Crystal record: AlVO4 (I-4m2)

AlVO4 was built from GaVO4 (I-4m2; itself made from TiO2 by substitution) by replacing Ga by Al.

VASP relaxed the cell in PBE, with PBE PAW potentials (O, Al, V_sv), a 520 eV cutoff, Gaussian smearing of 0.02 eV. That geometry also served for the hybrid PBE0 (VASP). A copy was also relaxed with the machine-learned potential PET-OMAD-S.

Computing times, on virtual CPUs of a shared server
Method | k-points | One run
PBE (VASP) | 8×8×8 | 38 s on 1 CPU
revTPSS (VASP) | 8×8×8 | 2.2 min on 1 CPU
PBE0 (VASP) | 4×4×4 | 4.4 min on 2 CPUs
PET-OMAD-S | n/a | under 1 s on 1 CPU
One run is the wall time to compute the 6-atom cell from scratch, at fixed geometry with those k-points, plus any analysis of its bands, orbitals and charges, which differs between methods.

data_AlVO4
_symmetry_space_group_name_H-M 'I-4m2'
_symmetry_Int_Tables_number 119
_cell_length_a 3.697
_cell_length_b 3.697
_cell_length_c 9.152
_cell_angle_alpha 90
_cell_angle_beta 90
_cell_angle_gamma 90
loop_
_atom_site_label
_atom_site_fract_x
_atom_site_fract_y
_atom_site_fract_z
O1 0.5 0 0.0387
O2 0 0 0.2053
V1 0 0 0
Al1 0.5 0 0.25

Al has 6 O at 1.89 to 1.93 Å; V has 6 O at 1.88 Å.

Property | PBE | PBE0 | PET-OMAD-S
Band gap (eV) | 0.56 | 2.30 | n/a
Formation energy (eV/atom) | −2.520 | n/a | n/a
Volume per atom (Å³) | 10.43 | n/a | 10.10
Highest TO phonon at Γ (cm⁻¹) | 714 | n/a | 731

In PBE the gap is indirect; the valence edge is mainly O p; the conduction edge is mainly V d.

At 0 K, PBE finds it unstable, with imaginary vibration at the zone centre (down to 301i cm⁻¹).